Relaxed structures: PtReSe2Te2

In PtReSe2Te2, every Pt atom was replaced by Pd or Sn. Each began in the structure of PtReSe2Te2, and the atoms and the lattice relaxed within its symmetry.

PdReSe2Te2 (Pm), unstable to distortion according to a learned potential, relaxed in rev-vdW-DF2 (VASP):
{"group": "Pm", "cell": {"a": 5.644, "b": 3.486, "c": 6.946, "beta": 95.35}, "sites": [["Pd", "1b", 0.9927, 0.5, 0.5055], ["Re", "1a", 0.9754, 0, 0.9911], ["Se", "1a", 0.7479, 0, 0.6721], ["Se", "1b", 0.7405, 0.5, 0.1543], ["Te", "1a", 0.2633, 0, 0.3292], ["Te", "1b", 0.2802, 0.5, 0.8478]]}

SnReSe2Te2 (Pm), unstable to distortion according to a learned potential, relaxed in rev-vdW-DF2 (VASP):
{"group": "Pm", "cell": {"a": 5.939, "b": 3.497, "c": 7.423, "beta": 96.21}, "sites": [["Re", "1a", 0.9828, 0, 0.9948], ["Se", "1a", 0.7259, 0, 0.7098], ["Se", "1b", 0.7592, 0.5, 0.1425], ["Sn", "1b", 0.976, 0.5, 0.5065], ["Te", "1a", 0.2858, 0, 0.2935], ["Te", "1b", 0.2703, 0.5, 0.8529]]}

PdReSe2Te2 (Pm), held on the lattice of PtReSe2Te2, relaxed in r2SCAN+rVV10 (VASP):
{"group": "Pm", "cell": {"a": 5.686, "b": 3.577, "c": 6.861, "beta": 93.31}, "sites": [["Pd", "1b", 0.9956, 0.5, 0.5058], ["Re", "1a", 0.9725, 0, 0.9905], ["Se", "1a", 0.7551, 0, 0.673], ["Se", "1b", 0.7494, 0.5, 0.1588], ["Te", "1a", 0.2561, 0, 0.3272], ["Te", "1b", 0.2714, 0.5, 0.8447]]}

PdReSe2Te2 (Pm), held on the lattice of PtReSe2Te2, relaxed in rev-vdW-DF2 (VASP):
{"group": "Pm", "cell": {"a": 5.601, "b": 3.577, "c": 6.911, "beta": 93.46}, "sites": [["Pd", "1b", 0.9943, 0.5, 0.5066], ["Re", "1a", 0.974, 0, 0.9897], ["Se", "1a", 0.749, 0, 0.6735], ["Se", "1b", 0.743, 0.5, 0.158], ["Te", "1a", 0.26, 0, 0.3264], ["Te", "1b", 0.2797, 0.5, 0.8458]]}
